Relaxed structures: BaSb2

A uniaxial stress strained BaSb2 along [001]. Positive strain is tensile. The atoms and the rest of the lattice relaxed, so that the only stress is the imposed one.

BaSb2 (P21/m), unstable to distortion according to a learned potential, relaxed in PBEsol (VASP):
{"group": "P2_1/m", "cell": {"a": 5.189, "b": 4.393, "c": 9.151, "beta": 101.71}, "sites": [["Ba", "2e", 0.421, 0.75, 0.2896], ["Sb", "2e", 0.042, 0.75, 0.609], ["Sb", "2e", 0.169, 0.25, 0.9754]]}

BaSb2 (P21/m), -2.4% uniaxial strain along [001], relaxed in PBEsol (VASP):
{"group": "P2_1/m", "cell": {"a": 5.244, "b": 4.408, "c": 8.931, "beta": 101.68}, "sites": [["Ba", "2e", 0.4239, 0.75, 0.2907], ["Sb", "2e", 0.0413, 0.75, 0.6121], ["Sb", "2e", 0.1641, 0.25, 0.9728]]}

BaSb2 (P21/m), -1.2% uniaxial strain along [001], relaxed in PBEsol (VASP):
{"group": "P2_1/m", "cell": {"a": 5.217, "b": 4.401, "c": 9.041, "beta": 101.69}, "sites": [["Ba", "2e", 0.4225, 0.75, 0.2902], ["Sb", "2e", 0.0417, 0.75, 0.6106], ["Sb", "2e", 0.1665, 0.25, 0.9742]]}

BaSb2 (P21/m), +1.2% uniaxial strain along [001], relaxed in PBEsol (VASP):
{"group": "P2_1/m", "cell": {"a": 5.162, "b": 4.386, "c": 9.26, "beta": 101.74}, "sites": [["Ba", "2e", 0.4196, 0.75, 0.2889], ["Sb", "2e", 0.0422, 0.75, 0.6075], ["Sb", "2e", 0.1714, 0.25, 0.9766]]}

BaSb2 (P21/m), +2.4% uniaxial strain along [001], relaxed in PBEsol (VASP):
{"group": "P2_1/m", "cell": {"a": 5.132, "b": 4.382, "c": 9.37, "beta": 101.77}, "sites": [["Ba", "2e", 0.4181, 0.75, 0.2881], ["Sb", "2e", 0.0423, 0.75, 0.606], ["Sb", "2e", 0.174, 0.25, 0.9779]]}

BaSb2 (P21/m), +2.4% uniaxial strain along [001], other dimensions held, relaxed in PBEsol (VASP):
{"group": "P2_1/m", "cell": {"a": 5.195, "b": 4.393, "c": 9.37, "beta": 101.98}, "sites": [["Ba", "2e", 0.4195, 0.75, 0.2879], ["Sb", "2e", 0.0411, 0.75, 0.6063], ["Sb", "2e", 0.1704, 0.25, 0.9768]]}
